Relaxed structures: In6AsP2Sb3

Films of In6AsP2Sb3 with (10-10) faces were cut to different thicknesses. Each has the bulk's composition, and bare surfaces. Indices refer to the conventional cell of the ordered crystal (P31m). On the hexagonal axes of the simpler crystal in which As and P aren't told apart, (10-10) is of the type {11-20}. The in-plane lattice was held at the bulk's, and all atoms relaxed.

The (10-10) surface of In6AsP2Sb3 (P31m), 6.7 Å film, relaxed in PBE:
12
Lattice="7.7379 0 0 0 7.3678 0 0 0 17.5813" pbc="T T F"
Sb 5.387 6.423 6.153
P 2.473 2.719 6.507
In 2.966 0.268 6.93
In 4.726 3.799 7.006
As 6.434 2.656 8.791
In 1.397 3.375 8.791
Sb 1.244 6.311 8.791
In 6.249 7.289 8.791
In 4.726 3.799 10.575
In 2.966 0.268 10.652
P 2.473 2.719 11.075
Sb 5.387 6.423 11.429

The (10-10) surface of In6AsP2Sb3 (P31m), 13.4 Å film, relaxed in PBE:
24
Lattice="7.7379 0 0 0 7.3678 0 0 0 24.2825" pbc="T T F"
Sb 5.337 6.441 6.003
P 2.543 2.774 6.682
In 3.038 0.318 7.021
In 4.762 3.921 7.181
In 6.357 0.025 8.514
Sb 1.258 6.368 8.768
As 6.455 2.706 8.878
In 1.36 3.471 8.869
Sb 5.139 6.375 10.903
In 2.525 0.092 11.083
P 2.561 2.697 11.076
In 5.091 3.492 11.113
In 6.394 0.092 13.2
P 6.43 2.697 13.207
In 1.222 3.492 13.169
Sb 1.27 6.375 13.379
As 2.586 2.706 15.405
In 5.229 3.471 15.413
Sb 5.127 6.368 15.514
In 2.489 0.025 15.768
In 0.893 3.921 17.102
In 6.907 0.318 17.262
P 6.412 2.774 17.6
Sb 1.468 6.441 18.279

The (10-10) surface of In6AsP2Sb3 (P31m), 20.1 Å film, relaxed in PBE:
36
Lattice="7.7379 0 0 0 7.3678 0 0 0 30.9837" pbc="T T F"
Sb 5.378 6.458 6.007
P 2.566 2.813 6.719
In 3.069 0.351 6.972
In 4.788 3.955 7.226
In 6.371 0.058 8.523
Sb 1.271 6.384 8.679
As 6.468 2.732 8.943
In 1.38 3.49 8.914
Sb 5.152 6.396 10.905
In 2.541 0.12 10.97
P 2.56 2.717 11.132
In 5.092 3.513 11.182
In 6.404 0.12 13.2
In 1.215 3.502 13.247
Sb 1.256 6.375 13.216
P 6.417 2.716 13.305
In 2.546 0.039 15.492
As 2.543 2.717 15.492
In 5.173 3.507 15.492
Sb 5.165 6.383 15.492
P 6.417 2.716 17.679
In 1.215 3.502 17.737
In 6.404 0.12 17.784
Sb 1.256 6.375 17.767
In 5.092 3.513 19.802
P 2.56 2.717 19.852
In 2.541 0.12 20.013
Sb 5.152 6.396 20.078
As 6.468 2.732 22.041
In 1.38 3.49 22.07
Sb 1.271 6.384 22.305
In 6.371 0.058 22.46
In 4.788 3.955 23.758
In 3.069 0.351 24.012
P 2.566 2.813 24.264
Sb 5.378 6.458 24.976
